Orthorhombic InGaAlAs3 from first principles

This crystal was derived from InGaAlAs3 (Cm; itself made from AlAs by substitution) by rearranging the Al and In atoms into a pattern of space group Fdd2.

Structure relaxed by PBEsol in the program GPAW. Also run on that structure: the hybrid HSE06 (VASP). Relaxed separately: the machine-learned potential PET-OMAD-S.

Computing times, on virtual CPUs of a shared server
Method | k-points | One run
PBEsol (GPAW) | 3×3×3 | 5.2 min on 8 CPUs
revTPSS (VASP) | 3×3×3 | not given
HSE06 (VASP) | 2×2×2 | not given
PET-OMAD-S | n/a | under 1 s on 1 CPU
One run is the wall time to compute the 24-atom cell from scratch, at fixed geometry with those k-points, plus any analysis of its bands, orbitals and charges, which differs between methods.

Property | Method and value
Band gap (eV) | PBEsol gives 0.52, HSE06 gives 1.39
Formation energy (eV/atom) | PBEsol gives −0.302, PET-OMAD-S gives −0.301
Volume per atom (Å³) | PBEsol gives 24.53, PET-OMAD-S gives 24.49
Bulk modulus (GPa) | PET-OMAD-S gives 60
Harmonic-mean electron mass (m_e) | PBEsol gives 0.039
Harmonic-mean hole mass (m_e) | PBEsol gives 0.09

In PBEsol the gap is direct in this ordered cell; the valence edge is mainly As p; the conduction edge is mainly As s and Ga s.

At 0 K, PET-OMAD-S finds no imaginary vibration at the zone centre. In PBEsol another ordering, of space group Cm, lies 3 meV/atom lower.

data_InGaAlAs3
_symmetry_space_group_name_H-M 'Fdd2'
_symmetry_Int_Tables_number 43
_cell_length_a 8.219
_cell_length_b 24.659
_cell_length_c 11.621
_cell_angle_alpha 90
_cell_angle_beta 90
_cell_angle_gamma 90
loop_
_atom_site_label
_atom_site_fract_x
_atom_site_fract_y
_atom_site_fract_z
Al1 0.0001 0.419 0.2456
In1 0.0011 0.085 0.2456
Ga1 0 0.2464 0.7457
As1 0 0 0.8729
As2 0 0 0.3792
As3 0.2614 0.0863 0.1159
As4 0.24 0.0768 0.6204